Relaxed structures: Ba2Nb13AgO18

A second Ag atom was put on Nb sites at different distances from the first, in Ag-doped BaNb7O9. All runs used one cell of 34 atoms, in which the atoms and the lattice relaxed.

Ba2Nb13AgO18 (Fmm2), relaxed in r2SCAN:
{"group": "Fmm2", "cell": {"a": 8.296, "b": 8.477, "c": 25.157}, "sites": [["Ag", "4a", 0, 0, 0.5873], ["Ba", "8c", 0, 0.2475, 0.2506], ["Nb", "4a", 0, 0, 0.0876], ["Nb", "4a", 0, 0, 0.4122], ["Nb", "4a", 0, 0, 0.9152], ["Nb", "8b", 0.25, 0.25, 0.0851], ["Nb", "8b", 0.25, 0.25, 0.4143], ["Nb", "8d", 0.2459, 0, 0.6683], ["Nb", "8d", 0.2469, 0, 0.4981], ["Nb", "8d", 0.2496, 0, 0.3341], ["O", "4a", 0, 0, 0.1701], ["O", "4a", 0, 0, 0.3294], ["O", "4a", 0, 0, 0.4927], ["O", "4a", 0, 0, 0.6816], ["O", "4a", 0, 0, 0.831], ["O", "4a", 0, 0, 0.9993], ["O", "8b", 0.25, 0.25, 0.1694], ["O", "8b", 0.25, 0.25, 0.331], ["O", "8b", 0.25, 0.25, 0.4996], ["O", "8c", 0, 0.2328, 0.0802], ["O", "8c", 0, 0.2495, 0.9156], ["O", "8d", 0.2398, 0, 0.2505]]}

Ba2Nb13AgO18 (Fmm2), relaxed in PBEsol:
{"group": "Fmm2", "cell": {"a": 8.248, "b": 8.419, "c": 24.992}, "sites": [["Ag", "4a", 0, 0, 0.5883], ["Ba", "8c", 0, 0.2468, 0.2506], ["Nb", "4a", 0, 0, 0.0877], ["Nb", "4a", 0, 0, 0.4122], ["Nb", "4a", 0, 0, 0.9153], ["Nb", "8b", 0.25, 0.25, 0.0849], ["Nb", "8b", 0.25, 0.25, 0.4144], ["Nb", "8d", 0.2455, 0, 0.6688], ["Nb", "8d", 0.2467, 0, 0.4982], ["Nb", "8d", 0.2497, 0, 0.3336], ["O", "4a", 0, 0, 0.1703], ["O", "4a", 0, 0, 0.3293], ["O", "4a", 0, 0, 0.4929], ["O", "4a", 0, 0, 0.6831], ["O", "4a", 0, 0, 0.8309], ["O", "4a", 0, 0, 0.9993], ["O", "8b", 0.25, 0.25, 0.1694], ["O", "8b", 0.25, 0.25, 0.3308], ["O", "8b", 0.25, 0.25, 0.4995], ["O", "8c", 0, 0.2331, 0.0791], ["O", "8c", 0, 0.2496, 0.9155], ["O", "8d", 0.2388, 0, 0.2506]]}

Ba2Nb13AgO18 (Fmm2), relaxed in r2SCAN+D3(BJ):
{"group": "Fmm2", "cell": {"a": 8.274, "b": 8.449, "c": 25.053}, "sites": [["Ag", "4a", 0, 0, 0.5874], ["Ba", "8c", 0, 0.2475, 0.2506], ["Nb", "4a", 0, 0, 0.0876], ["Nb", "4a", 0, 0, 0.4122], ["Nb", "4a", 0, 0, 0.9152], ["Nb", "8b", 0.25, 0.25, 0.0852], ["Nb", "8b", 0.25, 0.25, 0.4143], ["Nb", "8d", 0.246, 0, 0.6684], ["Nb", "8d", 0.2469, 0, 0.4982], ["Nb", "8d", 0.2497, 0, 0.334], ["O", "4a", 0, 0, 0.1704], ["O", "4a", 0, 0, 0.3292], ["O", "4a", 0, 0, 0.4929], ["O", "4a", 0, 0, 0.6816], ["O", "4a", 0, 0, 0.8307], ["O", "4a", 0, 0, 0.9994], ["O", "8b", 0.25, 0.25, 0.1697], ["O", "8b", 0.25, 0.25, 0.3307], ["O", "8b", 0.25, 0.25, 0.4996], ["O", "8c", 0, 0.2333, 0.08], ["O", "8c", 0, 0.2496, 0.9156], ["O", "8d", 0.2399, 0, 0.2505]]}

BaNb6AgO9 (Cm), close pair, relaxed in r2SCAN:
{"group": "Cm", "cell": {"a": 8.351, "b": 8.553, "c": 13.348, "beta": 107.62}, "sites": [["Ag", "2a", 0.0719, 0.5, 0.1824], ["Ag", "2a", 0.4043, 0, 0.3238], ["Ba", "4b", 0.2447, 0.2638, 0.0025], ["Nb", "2a", 0.0807, 0, 0.6691], ["Nb", "2a", 0.0892, 0.5, 0.6728], ["Nb", "2a", 0.0896, 0, 0.1481], ["Nb", "2a", 0.2514, 0.5, 0.5018], ["Nb", "2a", 0.2518, 0, 0.4976], ["Nb", "2a", 0.4103, 0.5, 0.8276], ["Nb", "2a", 0.4138, 0, 0.833], ["Nb", "2a", 0.4184, 0.5, 0.3261], ["Nb", "4b", 0.1714, 0.2377, 0.3361], ["Nb", "4b", 0.3358, 0.2534, 0.6722], ["O", "2a", 0.0029, 0, 0.5022], ["O", "2a", 0.0071, 0.5, 0.985], ["O", "2a", 0.009, 0.5, 0.5147], ["O", "2a", 0.1652, 0, 0.8357], ["O", "2a", 0.1657, 0.5, 0.8356], ["O", "2a", 0.2871, 0, 0.1109], ["O", "2a", 0.3523, 0.5, 0.1715], ["O", "2a", 0.465, 0.5, 0.9969], ["O", "4b", 0.0832, 0.249, 0.6669], ["O", "4b", 0.1042, 0.2241, 0.1785], ["O", "4b", 0.2537, 0.2501, 0.5041], ["O", "4b", 0.4149, 0.2505, 0.8362], ["O", "4b", 0.4242, 0.2661, 0.3361]]}

BaNb6AgO9 (Cm), close pair, relaxed in PBEsol:
{"group": "Cm", "cell": {"a": 8.3, "b": 8.5, "c": 13.245, "beta": 107.69}, "sites": [["Ag", "2a", 0.0695, 0.5, 0.1857], ["Ag", "2a", 0.3984, 0, 0.3249], ["Ba", "4b", 0.2445, 0.2655, 0.003], ["Nb", "2a", 0.0819, 0, 0.6689], ["Nb", "2a", 0.0878, 0.5, 0.6728], ["Nb", "2a", 0.0909, 0, 0.1491], ["Nb", "2a", 0.251, 0.5, 0.5008], ["Nb", "2a", 0.253, 0, 0.5001], ["Nb", "2a", 0.4115, 0.5, 0.8291], ["Nb", "2a", 0.4146, 0, 0.8345], ["Nb", "2a", 0.4169, 0.5, 0.3255], ["Nb", "4b", 0.1716, 0.2408, 0.3347], ["Nb", "4b", 0.3359, 0.2519, 0.6718], ["O", "2a", 0.0027, 0, 0.5019], ["O", "2a", 0.0093, 0.5, 0.5139], ["O", "2a", 0.0107, 0.5, 0.9869], ["O", "2a", 0.1653, 0, 0.8361], ["O", "2a", 0.1663, 0.5, 0.836], ["O", "2a", 0.2867, 0, 0.1075], ["O", "2a", 0.3517, 0.5, 0.1698], ["O", "2a", 0.4647, 0.5, 0.9963], ["O", "4b", 0.0835, 0.2492, 0.667], ["O", "4b", 0.1033, 0.2264, 0.177], ["O", "4b", 0.2539, 0.2502, 0.5034], ["O", "4b", 0.4153, 0.2505, 0.8365], ["O", "4b", 0.4256, 0.2658, 0.3367]]}

BaNb6AgO9 (Cm), close pair, relaxed in r2SCAN+D3(BJ):
{"group": "Cm", "cell": {"a": 8.33, "b": 8.524, "c": 13.288, "beta": 107.68}, "sites": [["Ag", "2a", 0.0723, 0.5, 0.1821], ["Ag", "2a", 0.4037, 0, 0.3233], ["Ba", "4b", 0.2456, 0.2634, 0.0029], ["Nb", "2a", 0.0811, 0, 0.6692], ["Nb", "2a", 0.0889, 0.5, 0.6729], ["Nb", "2a", 0.0895, 0, 0.1485], ["Nb", "2a", 0.2509, 0.5, 0.5014], ["Nb", "2a", 0.2518, 0, 0.4978], ["Nb", "2a", 0.4108, 0.5, 0.8281], ["Nb", "2a", 0.4141, 0, 0.8335], ["Nb", "2a", 0.4185, 0.5, 0.3261], ["Nb", "4b", 0.171, 0.2384, 0.3356], ["Nb", "4b", 0.3358, 0.2532, 0.6722], ["O", "2a", 0.0026, 0, 0.502], ["O", "2a", 0.0074, 0.5, 0.986], ["O", "2a", 0.0088, 0.5, 0.5141], ["O", "2a", 0.1656, 0, 0.8366], ["O", "2a", 0.166, 0.5, 0.8363], ["O", "2a", 0.2876, 0, 0.1114], ["O", "2a", 0.3517, 0.5, 0.1706], ["O", "2a", 0.4656, 0.5, 0.9967], ["O", "4b", 0.0831, 0.249, 0.6668], ["O", "4b", 0.103, 0.2252, 0.1775], ["O", "4b", 0.2536, 0.2502, 0.5039], ["O", "4b", 0.4154, 0.2505, 0.8369], ["O", "4b", 0.424, 0.2655, 0.3359]]}

BaNb6AgO9 (Pmm2), middle pair, relaxed in r2SCAN:
{"group": "Pmm2", "cell": {"a": 4.108, "b": 4.235, "c": 12.785}, "sites": [["Ag", "1d", 0.5, 0.5, 0.3287], ["Ba", "1c", 0.5, 0, 0.9974], ["Nb", "1a", 0, 0, 0.3269], ["Nb", "1a", 0, 0, 0.6717], ["Nb", "1b", 0, 0.5, 0.1564], ["Nb", "1b", 0, 0.5, 0.5123], ["Nb", "1b", 0, 0.5, 0.832], ["Nb", "1d", 0.5, 0.5, 0.6755], ["O", "1a", 0, 0, 0.1591], ["O", "1a", 0, 0, 0.501], ["O", "1a", 0, 0, 0.8371], ["O", "1b", 0, 0.5, 0.9973], ["O", "1c", 0.5, 0, 0.3317], ["O", "1c", 0.5, 0, 0.6735], ["O", "1d", 0.5, 0.5, 0.1419], ["O", "1d", 0.5, 0.5, 0.5168], ["O", "1d", 0.5, 0.5, 0.8407]]}

BaNb6AgO9 (Pmm2), middle pair, relaxed in PBEsol:
{"group": "Pmm2", "cell": {"a": 4.089, "b": 4.203, "c": 12.694}, "sites": [["Ag", "1d", 0.5, 0.5, 0.3271], ["Ba", "1c", 0.5, 0, 0.9971], ["Nb", "1a", 0, 0, 0.3289], ["Nb", "1a", 0, 0, 0.6716], ["Nb", "1b", 0, 0.5, 0.1558], ["Nb", "1b", 0, 0.5, 0.5111], ["Nb", "1b", 0, 0.5, 0.8331], ["Nb", "1d", 0.5, 0.5, 0.6755], ["O", "1a", 0, 0, 0.16], ["O", "1a", 0, 0, 0.501], ["O", "1a", 0, 0, 0.8374], ["O", "1b", 0, 0.5, 0.997], ["O", "1c", 0.5, 0, 0.3321], ["O", "1c", 0.5, 0, 0.6741], ["O", "1d", 0.5, 0.5, 0.1406], ["O", "1d", 0.5, 0.5, 0.5165], ["O", "1d", 0.5, 0.5, 0.8411]]}

BaNb6AgO9 (Pmm2), middle pair, relaxed in r2SCAN+D3(BJ):
{"group": "Pmm2", "cell": {"a": 4.098, "b": 4.221, "c": 12.726}, "sites": [["Ag", "1b", 0, 0.5, 0.3285], ["Ba", "1a", 0, 0, 0.9974], ["Nb", "1b", 0, 0.5, 0.6755], ["Nb", "1c", 0.5, 0, 0.3272], ["Nb", "1c", 0.5, 0, 0.6716], ["Nb", "1d", 0.5, 0.5, 0.1567], ["Nb", "1d", 0.5, 0.5, 0.5118], ["Nb", "1d", 0.5, 0.5, 0.8322], ["O", "1a", 0, 0, 0.332], ["O", "1a", 0, 0, 0.6734], ["O", "1b", 0, 0.5, 0.1418], ["O", "1b", 0, 0.5, 0.5163], ["O", "1b", 0, 0.5, 0.8412], ["O", "1c", 0.5, 0, 0.1588], ["O", "1c", 0.5, 0, 0.5008], ["O", "1c", 0.5, 0, 0.8375], ["O", "1d", 0.5, 0.5, 0.9973]]}

BaNb6AgO9 (I212121), far pair, relaxed in r2SCAN:
{"group": "I2_12_12_1", "cell": {"a": 5.904, "b": 5.912, "c": 25.503}, "sites": [["Ag", "4c", 0, 0.25, 0.4142], ["Ba", "4a", 0.2466, 0, 0.75], ["Nb", "4b", 0.25, 0.4939, 0.5], ["Nb", "4c", 0, 0.25, 0.0833], ["Nb", "4c", 0, 0.25, 0.5893], ["Nb", "4c", 0, 0.25, 0.9123], ["Nb", "8d", 0.2461, 0.4956, 0.3313], ["O", "4a", 0.2352, 0.5, 0.75], ["O", "4c", 0, 0.25, 0.1681], ["O", "4c", 0, 0.25, 0.3206], ["O", "4c", 0, 0.25, 0.5096], ["O", "4c", 0, 0.25, 0.6718], ["O", "4c", 0, 0.25, 0.8301], ["O", "4c", 0, 0.25, 0.9995], ["O", "8d", 0.2376, 0.0149, 0.9157]]}

BaNb6AgO9 (I212121), far pair, relaxed in PBEsol:
{"group": "I2_12_12_1", "cell": {"a": 5.87, "b": 5.876, "c": 25.317}, "sites": [["Ag", "4c", 0, 0.25, 0.0868], ["Ba", "4a", 0.2456, 0.5, 0.75], ["Nb", "4b", 0.25, 0.0067, 0], ["Nb", "4c", 0, 0.25, 0.4167], ["Nb", "4c", 0, 0.25, 0.5873], ["Nb", "4c", 0, 0.25, 0.9113], ["Nb", "8d", 0.2459, 0.0043, 0.1692], ["O", "4a", 0.2328, 0, 0.75], ["O", "4c", 0, 0.25, 0.1807], ["O", "4c", 0, 0.25, 0.3317], ["O", "4c", 0, 0.25, 0.5005], ["O", "4c", 0, 0.25, 0.6697], ["O", "4c", 0, 0.25, 0.8285], ["O", "4c", 0, 0.25, 0.9911], ["O", "8d", 0.2381, 0.486, 0.584]]}

BaNb6AgO9 (I212121), far pair, relaxed in r2SCAN+D3(BJ):
{"group": "I2_12_12_1", "cell": {"a": 5.887, "b": 5.895, "c": 25.39}, "sites": [["Ag", "4c", 0, 0.25, 0.4142], ["Ba", "4a", 0.2466, 0, 0.75], ["Nb", "4b", 0.25, 0.4939, 0.5], ["Nb", "4c", 0, 0.25, 0.0833], ["Nb", "4c", 0, 0.25, 0.5892], ["Nb", "4c", 0, 0.25, 0.9124], ["Nb", "8d", 0.2461, 0.4956, 0.3313], ["O", "4a", 0.2352, 0.5, 0.75], ["O", "4c", 0, 0.25, 0.1683], ["O", "4c", 0, 0.25, 0.3205], ["O", "4c", 0, 0.25, 0.5093], ["O", "4c", 0, 0.25, 0.672], ["O", "4c", 0, 0.25, 0.83], ["O", "4c", 0, 0.25, 0.9994], ["O", "8d", 0.238, 0.0144, 0.9158]]}
